Computed properties of IrTa2Ge2 (C2/m)

This crystal was built from NiTi2Ge2 (C2/m) by replacing Ti by Ta, then replacing Ni by Ir.

How was it computed?
We optimised the atoms and lattice with plane-wave r2SCAN in VASP, keeping the symmetry. For comparison we relaxed it with PBEsol (GPAW).

Computing times, on virtual CPUs of a shared Intel Xeon server
Method | k-points | One run
r2SCAN (VASP) | 9×9×4 | not given
r2SCAN (GPAW) | 9×9×4 | 8.8 min on 8 CPUs
PBEsol (GPAW) | 9×9×4 | 2.8 min on 8 CPUs
v2-sregTM (VASP) | 9×9×4 | not given
One run is the wall time to compute the 10-atom cell from scratch, at fixed geometry with those k-points, plus any analysis of its bands, orbitals and charges, which differs between methods.

The density of states is a broadened average over interpolated bands, and can be 20% or more from the value at the Fermi level itself.

Where are the atoms?
The crystal is monoclinic (C2/m). Its primitive cell in POSCAR format:
IrTa2Ge2
1.0
4.7317 -2.0849 -0.0064
4.7317 2.0849 -0.0064
-4.1232 0 8.2688
Ta Ir Ge
4 2 4
Direct
0.9969 0.9969 0.1837
0.0031 0.0031 0.8163
0.1719 0.1719 0.6021
0.8281 0.8281 0.3979
0.2806 0.2806 0.1717
0.7194 0.7194 0.8283
0.3545 0.3545 0.9443
0.6455 0.6455 0.0557
0.4501 0.4501 0.6096
0.5499 0.5499 0.3904

What does the calculation predict?
Formation energy (eV/atom): r2SCAN gives −0.258, PBEsol gives −0.277
Volume per atom (Å³): r2SCAN gives 16.30, PBEsol gives 16.08
Density of states at E_F (states/eV per atom): r2SCAN gives 0.36, PBEsol gives 0.52

It has no band gap in r2SCAN, and the states at the Fermi level are mainly Ta d. The machine-learned potential MACE-MPA-0 has no result, as it relaxes the crystal to another structure.